Relaxed structures from a DFT study of Pd on B's site in BN (P63/mmc)

They can include metastable forms and reference structures, such as a clean host or a free molecule. Learned potentials proposed many of the starting structures, and made any amorphous part.

A periodic cell (B47N48Pd, charge -1, atomic moments summing to 1.6 μB), relaxed in r2SCAN+rVV10:
96
Lattice="3.7508 -6.4965 6.5286 -7.5016 0 6.5286 -5.001 -8.662 0" pbc="T T T"
B -3.754 -9.37 1.502
N -3.671 -7.979 1.484
B -2.509 -7.208 1.541
N -3.77 -3.569 1.501
B -2.527 -2.865 1.504
N -0.022 -1.435 1.532
B -1.287 -0.699 1.493
N -2.513 -5.749 1.599
B -3.781 -5.018 1.581
B -1.275 -5.032 1.602
N -1.271 -3.587 1.566
B -0.02 -2.863 1.571
N -5.025 -5.63 1.667
Pd -5.007 -7.286 2.88
B -3.739 -12.27 4.894
N -4.991 -11.548 4.916
N -2.49 -11.547 4.893
B -7.493 -10.102 4.923
B -2.49 -10.107 4.923
N -8.743 -9.381 4.891
N -1.242 -9.381 4.884
B -8.746 -7.936 4.922
B -1.237 -7.937 4.901
N 0.011 -7.215 4.859
B 0.012 -5.771 4.875
N -1.239 -5.049 4.899
N 1.259 -5.049 4.864
B -6.244 -3.605 4.909
B -3.74 -3.605 4.915
B -1.24 -3.606 4.904
N -4.991 -2.885 4.883
N -2.49 -2.883 4.9
B -4.994 -1.44 4.87
B -4.991 -10.108 4.974
N -6.242 -9.386 5
N -3.74 -9.386 4.992
B -6.254 -7.942 5.038
B -3.729 -7.942 5.029
N -7.498 -7.212 4.997
N -2.484 -7.213 4.978
B -7.496 -5.767 4.97
B -4.992 -5.757 5.033
B -2.486 -5.769 4.954
N -6.245 -5.045 4.993
N -3.737 -5.046 4.985
N -4.992 -7.212 5.155
N -2.621 -14.468 8.047
N -10.001 -10.108 8.049
N 1.214 -7.933 7.991
B -0.027 -7.195 8.034
N -0.054 -5.753 8.042
B -3.785 -13.702 8.075
N -6.277 -12.248 8.145
B -2.518 -11.508 8.134
N -7.512 -10.089 8.147
N -2.539 -10.053 8.077
B -8.762 -9.368 8.092
B -1.275 -9.355 8.063
B -3.778 -9.349 8.135
N -8.743 -7.926 8.08
N -1.28 -7.911 8.08
B -7.514 -7.199 8.143
B -2.524 -7.194 8.134
N -2.531 -5.753 8.147
B -1.283 -5.03 8.112
N -6.266 -3.59 8.137
B -5.012 -2.873 8.114
N -3.782 -12.243 8.151
B -7.521 -11.53 8.15
B -5.017 -11.53 8.154
N -5.024 -10.081 8.165
B -6.267 -9.361 8.167
N -6.264 -7.917 8.177
N -3.777 -7.907 8.164
B -5.021 -7.19 8.185
N -7.518 -5.755 8.16
N -5.027 -5.75 8.184
B -6.277 -5.028 8.167
B -3.774 -5.035 8.169
N -3.767 -3.598 8.151
B -7.495 -14.43 11.408
N -8.743 -13.712 11.379
N -6.241 -13.711 11.415
B -8.742 -12.273 11.418
B -6.245 -12.269 11.424
N -7.492 -11.547 11.406
N -4.993 -11.546 11.438
B -7.493 -10.105 11.4
B -4.993 -10.103 11.405
N -6.242 -9.381 11.38
N -3.742 -9.381 11.395
B -6.239 -7.937 11.379
B -3.741 -7.936 11.382
N -4.99 -7.216 11.372
N -2.491 -7.215 11.383
B -4.989 -5.77 11.401

A periodic cell (B47N48Pd, charge -2, atomic moments summing to 0.9 μB), relaxed in r2SCAN+rVV10:
96
Lattice="3.7508 -6.4965 6.5286 -7.5016 0 6.5286 -5.001 -8.662 0" pbc="T T T"
N -3.662 -8.026 1.575
B -2.504 -7.253 1.631
N -2.5 -5.79 1.621
B -1.263 -5.073 1.635
N -3.742 -3.594 1.638
B -2.496 -2.888 1.608
N -2.504 -1.451 1.596
B -3.771 -5.058 1.711
N -1.246 -3.623 1.661
B -0.005 -2.886 1.733
B -3.73 -9.4 1.758
N -4.997 -5.685 1.875
N -0.006 -1.458 1.867
B -1.287 -0.723 1.963
N -6.46 -8.082 2.584
B -6.263 -7.955 4.238
N -6.262 -9.409 4.734
N -7.524 -7.22 4.727
N -5.003 -7.224 4.664
B -7.498 -10.109 4.841
B -5.029 -10.111 4.839
N -8.764 -9.393 4.83
N -3.769 -9.391 4.84
B -8.749 -7.94 4.828
B -3.781 -7.937 4.782
B -7.516 -5.802 4.841
B -5.012 -5.808 4.782
B -3.778 -12.283 4.94
N -5.021 -11.563 4.946
N -2.523 -11.56 4.932
B -2.53 -10.112 4.902
N -1.27 -9.398 4.919
B -1.272 -7.951 4.915
N -2.514 -7.227 4.893
N -0.019 -7.232 4.929
B -2.523 -5.786 4.903
B -0.019 -5.785 4.935
N -6.264 -5.067 4.853
N -3.766 -5.062 4.911
N -1.269 -5.068 4.933
N 1.222 -5.062 4.936
B -6.266 -3.633 4.896
B -3.762 -3.623 4.926
B -1.268 -3.623 4.941
N -5.015 -2.902 4.908
N -2.514 -2.898 4.941
B -5.007 -1.457 4.88
Pd -1.648 -13.856 7.172
N -3.754 -7.95 8.13
N -1.258 -7.948 8.1
B -4.999 -7.23 8.135
B -2.503 -7.231 8.105
B -0.004 -7.232 8.119
N -5 -5.788 8.146
N -2.5 -5.789 8.105
N -0.004 -5.789 8.15
B -3.748 -5.072 8.142
B -1.242 -5.072 8.134
N -6.245 -12.292 8.199
B -7.49 -11.571 8.193
N -7.491 -10.131 8.2
N -4.998 -10.126 8.203
B -8.743 -9.407 8.231
B -6.243 -9.405 8.175
B -3.752 -9.392 8.195
B -1.25 -9.393 8.172
N -8.722 -7.965 8.22
N -6.239 -7.961 8.165
B -7.49 -7.238 8.178
N -7.5 -5.791 8.166
B -6.254 -5.067 8.168
N -6.253 -3.627 8.211
N -3.741 -3.634 8.191
B -4.994 -2.916 8.238
B -4.983 -11.576 8.276
N -9.978 -10.151 8.284
N -2.512 -10.091 8.259
B -2.476 -11.545 8.398
B -3.766 -13.767 8.534
N -3.756 -12.293 8.456
B -7.505 -14.457 11.447
N -8.768 -13.733 11.447
N -6.267 -13.727 11.438
N -3.768 -9.403 11.441
B -6.27 -7.959 11.448
B -3.769 -7.962 11.426
N -5.02 -7.252 11.426
N -2.515 -7.237 11.411
B -8.774 -12.279 11.483
B -6.269 -12.285 11.466
N -7.523 -11.562 11.466
N -5.021 -11.564 11.471
B -7.523 -10.119 11.463
B -5.019 -10.127 11.46
N -6.271 -9.402 11.453
B -5.027 -5.803 11.559

A periodic cell (B47N48Pd, charge -3), relaxed in r2SCAN+rVV10:
96
Lattice="3.7508 -6.4965 6.5286 -7.5016 0 6.5286 -5.001 -8.662 0" pbc="T T T"
Pd -4.332 -7.445 0.805
B -1.327 -0.732 1.361
N -0.052 -1.405 1.637
B -3.746 -9.311 1.728
N -1.27 -3.592 1.734
B -0.032 -2.846 1.678
N -2.547 -1.446 1.687
N -5.022 -5.686 1.849
B -1.278 -5.046 1.803
N -3.768 -3.578 1.813
B -2.527 -2.876 1.772
B -2.512 -7.246 1.889
B -3.793 -5.034 1.902
N -2.497 -5.75 1.991
N -3.519 -8.103 2.586
B -3.761 -7.933 4.179
N -5.037 -7.189 4.582
N -6.276 -9.357 4.75
N -3.778 -9.379 4.707
B -6.258 -7.902 4.701
N -2.516 -7.188 4.716
B -5.029 -5.769 4.701
B -7.523 -10.073 4.824
B -5.013 -10.078 4.779
B -2.545 -10.08 4.829
N -1.28 -9.357 4.809
B -8.775 -7.906 4.846
B -1.288 -7.899 4.834
N -7.523 -7.188 4.79
B -2.524 -5.767 4.806
B -7.526 -5.748 4.8
N -6.279 -5.028 4.811
N -3.778 -5.031 4.803
B -6.278 -3.588 4.829
B -3.777 -3.594 4.842
N -5.025 -2.868 4.841
N -5.03 -11.525 4.903
N -8.776 -9.356 4.852
N -1.279 -5.024 4.933
B -1.275 -3.585 4.907
N -2.528 -2.859 4.872
B -5.034 -1.42 4.871
B -3.779 -12.256 5
N -2.524 -11.526 4.984
N -0.025 -7.19 4.985
B -0.021 -5.738 5.002
B -1.276 -12.25 5.052
N 1.209 -5.018 5.111
B 2.434 -5.781 5.603
N -2.762 -14.59 7.266
B -3.801 -13.761 7.822
N -3.759 -12.304 7.982
N -10.004 -10.104 8.009
N -7.506 -10.113 8.028
B -8.76 -9.38 8.034
N -6.268 -12.277 8.098
B -7.515 -11.553 8.07
B -4.998 -11.572 8.057
N -5.014 -10.117 8.08
B -6.259 -9.391 8.057
B -3.77 -9.38 8.119
N -8.741 -7.94 8.082
N -6.261 -7.943 8.071
N -3.782 -7.933 8.144
B -7.518 -7.217 8.11
B -5.024 -7.21 8.114
N -5.03 -5.764 8.132
B -3.78 -5.048 8.141
N -3.769 -3.607 8.089
B -5.021 -2.865 8.076
B -2.483 -11.562 8.165
N -2.536 -10.091 8.175
B -1.28 -9.385 8.248
N -1.291 -7.937 8.223
B -2.535 -7.217 8.188
B -0.043 -7.223 8.195
N -7.518 -5.767 8.207
N -2.536 -5.772 8.189
N -0.045 -5.779 8.172
B -1.281 -5.057 8.177
B -6.281 -5.034 8.172
N -6.277 -3.587 8.172
N -5.027 -11.52 11.347
N -6.261 -13.682 11.422
B -6.275 -12.251 11.401
N -7.526 -11.523 11.421
B -7.537 -10.078 11.374
B -5.029 -10.078 11.363
N -6.28 -9.358 11.371
N -3.778 -9.364 11.366
N -2.523 -7.214 11.438
B -6.266 -7.908 11.491
B -3.782 -7.911 11.464
N -5.022 -7.21 11.597
B -7.501 -14.433 11.722
N -8.762 -13.678 11.784

A periodic cell (B47N48Pd, charge -3), relaxed in r2SCAN+rVV10:
96
Lattice="3.7508 -6.4965 6.5286 -7.5016 0 6.5286 -5.001 -8.662 0" pbc="T T T"
N -3.751 -3.636 1.608
B -2.506 -2.914 1.627
B -1.266 -5.07 1.731
N -1.244 -3.626 1.671
B 0.006 -2.885 1.681
N -2.515 -1.483 1.661
N 0.009 -1.463 1.743
B -3.718 -9.374 1.793
B -1.265 -0.713 1.763
N -6.326 -7.993 1.864
N -3.657 -7.993 1.88
B -2.494 -7.258 1.855
N -2.502 -5.779 1.91
B -3.775 -5.041 2.04
N -4.997 -5.514 2.631
B -4.976 -5.76 4.222
N -4.97 -7.219 4.681
N -3.707 -5.043 4.749
B -6.199 -7.922 4.781
B -3.744 -7.924 4.776
N -7.466 -7.211 4.849
N -2.472 -7.212 4.844
B -2.486 -5.762 4.846
N -6.236 -5.042 4.761
B -6.222 -3.623 4.83
B -3.718 -3.624 4.844
N -4.968 -2.887 4.818
B -3.732 -12.265 4.916
N -4.978 -11.54 4.941
N -2.484 -11.534 4.903
B -7.471 -10.096 4.922
B -4.977 -10.094 4.911
B -2.482 -10.096 4.914
N -8.721 -9.379 4.899
N -6.222 -9.376 4.913
N -3.727 -9.377 4.904
N -1.225 -9.376 4.915
B -8.713 -7.926 4.887
B -1.229 -7.928 4.895
N 0.028 -7.212 4.917
B -7.457 -5.762 4.853
B 0.027 -5.762 4.928
N -1.223 -5.045 4.945
N 1.261 -5.037 4.902
B -1.225 -3.604 4.944
N -2.47 -2.879 4.943
B -4.976 -1.443 4.86
Pd -1.225 -13.888 6.76
N -2.496 -10.123 8.135
B -6.233 -9.402 8.147
B -3.736 -9.406 8.095
B -1.244 -9.404 8.116
N -6.23 -7.959 8.123
N -3.745 -7.959 8.05
N -1.252 -7.959 8.074
B -4.989 -7.231 8.078
B -2.496 -7.238 8.069
N -4.999 -5.789 8.095
N -2.505 -5.795 8.093
B -6.251 -5.065 8.136
B -3.748 -5.072 8.098
N -3.733 -3.633 8.133
N -6.235 -12.287 8.188
B -7.482 -11.569 8.16
N -7.48 -10.126 8.174
N -4.988 -10.125 8.165
B -8.735 -9.398 8.23
B -7.479 -7.232 8.188
B 0.003 -7.236 8.163
N -7.499 -5.787 8.181
N -0.032 -5.794 8.239
B -1.256 -5.073 8.178
N -6.241 -3.626 8.172
B -4.984 -2.909 8.184
B -4.966 -11.574 8.259
N -9.967 -10.146 8.257
N -8.703 -7.956 8.275
B -3.74 -13.76 8.367
N -3.733 -12.279 8.44
B -2.466 -11.533 8.571
N -8.722 -13.69 11.183
N -6.201 -13.696 11.421
B -8.726 -12.258 11.421
B -6.213 -12.261 11.446
N -7.466 -11.535 11.432
B -4.971 -10.099 11.447
N -6.225 -9.378 11.44
N -3.722 -9.381 11.419
B -6.215 -7.931 11.432
B -3.719 -7.937 11.397
N -4.974 -7.223 11.393
N -2.468 -7.223 11.373
B -7.477 -14.414 11.493
N -4.969 -11.537 11.462
B -7.474 -10.099 11.45
B -4.961 -5.752 11.502

A periodic cell (B47N48Pd, charge -2, atomic moments summing to 0.8 μB), relaxed in r2SCAN+rVV10:
96
Lattice="3.7508 -6.4965 6.5286 -7.5016 0 6.5286 -5.001 -8.662 0" pbc="T T T"
B -3.73 -9.387 1.637
N -3.636 -8.001 1.607
N -3.748 -3.632 1.57
N -1.244 -3.632 1.645
B -2.505 -2.916 1.595
B 0.005 -2.898 1.624
N -2.512 -1.485 1.632
N 0.009 -1.467 1.608
B -1.253 -5.076 1.719
B -1.259 -0.728 1.684
N -6.337 -8.015 1.808
B -2.475 -7.253 1.76
N -2.491 -5.788 1.862
B -3.772 -5.048 1.942
N -4.988 -5.54 2.571
B -4.974 -5.777 4.217
N -4.974 -7.235 4.644
N -6.234 -5.048 4.721
N -3.707 -5.048 4.709
B -6.205 -7.934 4.771
B -3.744 -7.933 4.759
N -7.47 -7.216 4.842
N -2.475 -7.218 4.813
B -7.458 -5.765 4.833
B -2.485 -5.768 4.816
B -6.224 -3.63 4.822
B -3.718 -3.63 4.822
N -4.971 -2.892 4.816
B -3.723 -12.263 4.932
N -4.974 -11.549 4.931
N -2.483 -11.536 4.929
B -7.469 -10.106 4.917
B -4.976 -10.102 4.896
B -2.482 -10.098 4.909
N -8.722 -9.383 4.907
N -6.224 -9.386 4.903
N -3.728 -9.383 4.876
N -1.223 -9.378 4.913
B -8.711 -7.935 4.895
B -1.233 -7.935 4.884
N 0.028 -7.215 4.919
B 0.024 -5.771 4.934
N -1.22 -5.051 4.931
N 1.278 -5.05 4.936
B -1.223 -3.609 4.931
N -2.47 -2.888 4.928
B -4.966 -1.455 4.879
Pd -1.294 -13.287 7.182
N -2.498 -10.12 8.12
B -3.739 -9.409 8.104
B -1.244 -9.405 8.096
N -3.744 -7.962 8.072
N -1.253 -7.96 8.082
B -4.987 -7.238 8.11
B -2.497 -7.24 8.088
N -4.998 -5.796 8.135
N -2.504 -5.797 8.133
B -3.749 -5.078 8.133
N -6.24 -12.297 8.217
B -7.484 -11.575 8.19
N -9.975 -10.145 8.22
N -7.48 -10.133 8.199
N -4.989 -10.132 8.183
B -8.732 -9.409 8.229
B -6.232 -9.409 8.176
N -6.228 -7.963 8.159
B -7.476 -7.242 8.214
B 0.001 -7.245 8.167
N -7.49 -5.797 8.195
B -6.248 -5.07 8.151
B -1.253 -5.081 8.208
N -6.239 -3.63 8.16
N -3.734 -3.639 8.17
B -4.983 -2.912 8.184
B -4.976 -11.58 8.273
N -8.704 -7.967 8.278
N -0.029 -5.804 8.266
B -3.752 -13.765 8.373
N -3.742 -12.287 8.439
B -2.471 -11.533 8.514
N -6.217 -13.709 11.446
N -7.457 -11.532 11.448
N -6.22 -9.375 11.444
N -3.721 -9.379 11.44
B -3.719 -7.941 11.448
N -2.467 -7.221 11.425
B -7.457 -14.442 11.456
N -8.718 -13.714 11.465
B -6.217 -12.259 11.456
N -4.97 -11.542 11.456
B -7.471 -10.099 11.451
B -4.969 -10.102 11.45
B -6.225 -7.936 11.454
N -4.971 -7.216 11.453
B -4.977 -5.777 11.475
B -8.717 -12.25 11.586

A periodic cell (B99N100Pd, charge -1, atomic moments summing to 1.7 μB), relaxed in r2SCAN+rVV10:
200
Lattice="12.5026 0 0 6.2513 10.8276 0 0 0 13.0573" pbc="T T T"
N 1.328 0.677 1.186
B 2.503 1.432 1.4
B 7.514 10.108 1.39
N 3.77 0.721 1.498
N 2.504 2.893 1.517
N 13.759 5.084 1.509
B 15.003 5.783 1.525
N 14.997 7.221 1.532
B 6.25 7.946 1.546
B 16.245 7.935 1.522
N 6.248 9.376 1.501
N 8.763 9.366 1.491
N 16.229 9.362 1.501
B 10.002 10.105 1.519
N 6.25 0.722 1.596
N 8.731 0.719 1.598
B 5.005 1.444 1.567
B 7.498 1.443 1.615
N 5.004 2.889 1.579
N 7.501 2.888 1.65
B 3.744 3.606 1.555
B 6.252 3.608 1.619
B 13.748 3.634 1.623
N 3.751 5.056 1.568
N 6.25 5.053 1.621
N 8.751 5.052 1.65
N 11.244 5.072 1.603
B 4.998 5.776 1.588
B 7.502 5.773 1.617
B 10.001 5.778 1.615
B 12.499 5.783 1.56
N 4.998 7.216 1.563
N 7.501 7.215 1.573
N 10.001 7.219 1.594
N 12.497 7.227 1.568
B 8.753 7.936 1.561
B 11.248 7.943 1.582
B 13.747 7.943 1.552
N 11.252 9.384 1.578
N 13.742 9.383 1.567
B 12.498 10.107 1.583
B 14.994 10.104 1.555
B 17.48 10.096 1.601
B 8.763 3.603 1.695
B 10.002 1.426 1.754
N 10.002 2.887 1.789
B 11.268 3.619 1.768
N 11.146 0.635 1.862
N 12.524 3.028 1.904
Pd 12.835 1.241 2.875
B 3.753 0.723 4.941
B 6.251 0.722 4.888
B 8.749 0.722 4.931
N 5.002 1.444 4.908
N 7.5 1.444 4.906
B 5.002 2.888 4.906
B 7.501 2.888 4.907
N 3.752 3.611 4.932
N 6.251 3.609 4.897
N 8.75 3.61 4.935
B 3.751 5.054 4.9
B 6.251 5.053 4.89
B 8.752 5.053 4.907
B 11.251 5.055 4.935
B 13.754 5.054 4.938
N 5.001 5.774 4.89
N 7.501 5.774 4.896
N 10.001 5.775 4.907
N 12.503 5.775 4.916
N 15.004 5.775 4.899
B 5 7.217 4.899
B 7.501 7.217 4.906
B 10.002 7.218 4.889
B 12.503 7.218 4.878
B 15.003 7.218 4.878
N 6.25 7.938 4.931
N 8.752 7.938 4.908
N 11.252 7.94 4.878
N 13.753 7.94 4.872
N 16.253 7.939 4.897
B 8.752 9.381 4.941
B 11.252 9.384 4.881
B 13.753 9.384 4.877
B 16.253 9.382 4.935
N 10.002 10.106 4.917
N 12.502 10.106 4.878
N 15.003 10.105 4.912
B 1.256 0.718 5.015
B 11.236 0.717 5.042
N 2.509 1.448 5.02
N 9.995 1.445 5.007
B 2.504 2.891 4.994
B 9.999 2.889 4.978
B 12.499 2.904 5.045
N 11.247 3.614 5.011
N 13.756 3.614 5.025
B 6.249 9.378 4.993
N 7.502 10.096 5.02
N 17.501 10.1 5.021
N 12.492 1.449 5.126
N 1.25 0.722 8.191
N 3.751 0.722 8.172
N 6.251 0.722 8.161
N 8.752 0.722 8.179
N 11.252 0.722 8.198
B 2.5 1.443 8.185
B 5.001 1.443 8.167
B 7.502 1.443 8.171
B 10.002 1.443 8.193
B 12.503 1.443 8.204
N 2.501 2.888 8.184
N 5.001 2.887 8.164
N 7.502 2.887 8.17
N 10.002 2.887 8.194
N 12.503 2.888 8.201
B 3.75 3.609 8.171
B 6.251 3.609 8.164
B 8.752 3.609 8.178
B 11.252 3.609 8.194
B 13.753 3.609 8.189
N 3.751 5.053 8.161
N 6.251 5.053 8.159
N 8.752 5.053 8.17
N 11.252 5.053 8.18
N 13.753 5.053 8.175
B 5.001 5.774 8.158
B 7.502 5.775 8.163
B 10.002 5.774 8.171
B 12.503 5.775 8.172
B 15.003 5.774 8.164
N 5.001 7.218 8.159
N 7.502 7.218 8.162
N 10.002 7.218 8.161
N 12.503 7.218 8.158
N 15.003 7.218 8.155
B 6.251 7.94 8.168
B 8.752 7.94 8.165
B 11.252 7.94 8.158
B 13.753 7.94 8.156
B 16.253 7.94 8.162
N 6.251 9.384 8.181
N 8.752 9.384 8.171
N 11.253 9.384 8.156
N 13.753 9.384 8.156
N 16.253 9.384 8.172
B 7.501 10.106 8.184
B 10.002 10.106 8.167
B 12.503 10.105 8.158
B 15.003 10.105 8.17
B 17.503 10.105 8.186
B 1.248 0.723 11.423
B 3.749 0.723 11.391
B 6.252 0.723 11.41
B 8.755 0.722 11.434
B 11.257 0.724 11.433
N 2.502 1.444 11.381
N 5.002 1.444 11.393
N 7.502 1.444 11.425
N 10.003 1.444 11.442
N 12.501 1.444 11.397
B 2.5 2.886 11.405
B 5.002 2.887 11.405
B 7.503 2.887 11.435
B 12.503 2.883 11.436
N 3.752 3.609 11.394
N 6.253 3.609 11.416
N 8.753 3.609 11.444
N 11.253 3.609 11.445
N 13.753 3.608 11.415
B 13.753 5.05 11.415
B 3.752 5.052 11.4
B 6.252 5.052 11.414
B 8.753 5.052 11.434
B 11.253 5.05 11.437
N 5.002 5.774 11.397
N 7.502 5.774 11.413
N 10.002 5.774 11.425
N 12.503 5.774 11.412
N 15.004 5.774 11.394
B 5.003 7.218 11.396
B 7.502 7.218 11.401
B 10.002 7.218 11.409
B 12.503 7.217 11.406
B 15.005 7.217 11.396
N 6.252 7.939 11.388
N 8.752 7.939 11.39
N 11.252 7.94 11.399
N 13.753 7.94 11.394
N 16.254 7.939 11.391
B 6.253 9.385 11.399
B 8.75 9.385 11.386
B 11.252 9.384 11.396
B 13.754 9.384 11.404
B 16.256 9.385 11.41
N 7.502 10.104 11.378
N 10.002 10.106 11.382
N 12.503 10.106 11.399
N 15.004 10.105 11.408
N 17.504 10.106 11.408
B 10.005 2.886 11.455

A periodic cell (B99N100Pd, charge +1), relaxed in r2SCAN+rVV10:
200
Lattice="12.5026 0 0 6.2513 10.8276 0 0 0 13.0573" pbc="T T T"
N 11.177 0.678 1.271
N 8.732 0.72 1.421
B 9.969 1.451 1.403
N 16.243 9.367 1.418
B 14.995 10.1 1.442
B 17.494 10.073 1.402
B 7.489 1.449 1.524
B 16.252 7.926 1.516
N 13.754 9.384 1.536
N 6.249 0.722 1.581
B 5.004 1.448 1.64
N 7.498 2.89 1.581
N 9.996 2.886 1.586
B 6.25 3.612 1.626
B 8.742 3.614 1.593
N 6.252 5.053 1.637
N 8.751 5.055 1.618
N 11.25 5.07 1.586
B 5.003 5.771 1.619
B 7.5 5.774 1.622
B 9.997 5.782 1.587
B 12.506 5.783 1.61
B 15.009 5.773 1.619
N 5.002 7.214 1.572
N 7.504 7.217 1.616
N 10.005 7.22 1.589
N 12.506 7.222 1.589
N 15.002 7.214 1.567
B 6.251 7.929 1.59
B 8.756 7.932 1.59
B 11.256 7.942 1.586
B 13.755 7.94 1.562
N 6.248 9.379 1.586
N 8.766 9.373 1.595
N 11.258 9.384 1.599
B 10.012 10.103 1.625
B 12.504 10.106 1.571
N 3.758 0.719 1.678
N 5.002 2.889 1.664
B 3.757 3.612 1.711
B 11.228 3.637 1.679
N 3.753 5.051 1.651
N 13.754 5.059 1.656
B 7.513 10.071 1.689
B 2.52 1.452 1.829
N 2.506 2.89 1.828
B 13.77 3.62 1.816
N 1.36 0.633 1.987
N 12.482 3.024 1.965
Pd 12.216 1.282 2.781
B 6.253 0.72 4.897
B 8.746 0.719 4.905
N 5.005 1.444 4.929
N 7.505 1.444 4.889
B 5.004 2.887 4.935
B 7.502 2.888 4.909
N 6.254 3.609 4.908
N 8.755 3.61 4.929
B 3.752 5.056 4.932
B 6.252 5.053 4.909
B 8.752 5.057 4.923
N 5.002 5.777 4.905
N 7.502 5.775 4.907
N 10.002 5.776 4.923
N 12.504 5.778 4.942
N 15.005 5.779 4.925
B 5.001 7.219 4.905
B 7.505 7.217 4.923
B 10.004 7.22 4.912
B 12.502 7.222 4.902
B 15.002 7.221 4.891
N 6.253 7.943 4.927
N 8.753 7.94 4.924
N 11.252 7.941 4.896
N 13.753 7.942 4.878
N 16.255 7.944 4.883
B 11.255 9.382 4.904
B 13.75 9.383 4.874
B 16.248 9.38 4.902
N 10.005 10.105 4.945
N 12.504 10.106 4.881
N 15.006 10.108 4.877
B 3.762 0.719 4.979
N 10.01 1.446 4.961
B 2.51 2.893 5.034
B 10.001 2.901 4.987
N 3.754 3.611 4.963
N 11.255 3.615 5.03
B 11.253 5.064 4.968
B 13.756 5.064 4.976
B 6.262 9.377 4.987
B 8.761 9.379 4.972
N 7.508 10.105 5.035
N 17.51 10.111 4.958
B 1.285 0.712 5.091
B 11.241 0.716 5.065
N 2.512 1.446 5.056
N 12.519 1.453 5.06
B 12.512 2.922 5.088
N 13.76 3.618 5.053
N 1.251 0.722 8.197
N 3.752 0.722 8.192
N 6.252 0.722 8.163
N 8.753 0.722 8.155
N 11.253 0.722 8.167
B 2.503 1.444 8.205
B 5.002 1.444 8.182
B 7.501 1.444 8.164
B 10.001 1.444 8.175
B 12.504 1.444 8.201
N 2.502 2.887 8.204
N 5.002 2.887 8.18
N 7.502 2.887 8.165
N 10.003 2.887 8.177
N 12.504 2.887 8.196
B 3.752 3.61 8.192
B 6.252 3.609 8.173
B 8.751 3.61 8.174
B 11.252 3.611 8.192
B 13.755 3.61 8.204
N 3.752 5.053 8.178
N 6.252 5.053 8.167
N 8.753 5.053 8.171
N 11.253 5.053 8.185
N 13.754 5.053 8.189
B 5.002 5.774 8.17
B 7.502 5.774 8.171
B 10.002 5.775 8.179
B 12.504 5.775 8.184
B 15.005 5.775 8.179
N 5.002 7.218 8.161
N 7.502 7.218 8.17
N 10.003 7.218 8.173
N 12.504 7.218 8.167
N 15.004 7.218 8.16
B 6.252 7.939 8.172
B 8.753 7.939 8.178
B 11.253 7.94 8.171
B 13.754 7.94 8.161
B 16.254 7.939 8.161
N 6.252 9.384 8.175
N 8.753 9.384 8.185
N 11.253 9.384 8.168
N 13.754 9.384 8.151
N 16.254 9.384 8.153
B 7.503 10.104 8.192
B 10.004 10.105 8.186
B 12.503 10.106 8.163
B 15.003 10.105 8.156
B 17.504 10.104 8.173
B 1.249 0.72 11.424
B 3.751 0.719 11.438
B 6.251 0.719 11.405
B 8.752 0.72 11.372
B 11.255 0.721 11.386
N 5.001 1.441 11.433
N 7.501 1.441 11.391
N 10.002 1.442 11.379
N 12.504 1.442 11.396
B 2.501 2.885 11.45
B 5.001 2.885 11.434
B 7.501 2.885 11.406
B 10.003 2.885 11.402
B 12.503 2.883 11.426
N 3.751 3.607 11.448
N 6.251 3.607 11.426
N 8.752 3.607 11.414
N 11.253 3.606 11.429
B 13.753 5.05 11.436
B 3.751 5.05 11.431
B 6.252 5.05 11.423
B 8.752 5.051 11.421
B 11.253 5.05 11.429
N 5.001 5.772 11.422
N 7.502 5.772 11.424
N 10.002 5.772 11.428
N 12.503 5.772 11.431
N 15.003 5.772 11.428
B 5.001 7.215 11.4
B 7.502 7.216 11.417
B 10.003 7.216 11.422
B 12.503 7.216 11.413
B 15.003 7.215 11.399
N 6.252 7.937 11.406
N 8.752 7.938 11.425
N 11.253 7.938 11.418
N 13.753 7.938 11.398
N 16.254 7.937 11.384
B 6.252 9.381 11.396
B 8.752 9.382 11.426
B 11.252 9.381 11.415
B 13.753 9.381 11.383
B 16.254 9.381 11.368
N 7.502 10.103 11.423
N 10.002 10.103 11.431
N 12.503 10.103 11.401
N 15.003 10.103 11.367
N 17.504 10.103 11.375
N 2.5 1.441 11.451
N 13.753 3.606 11.451
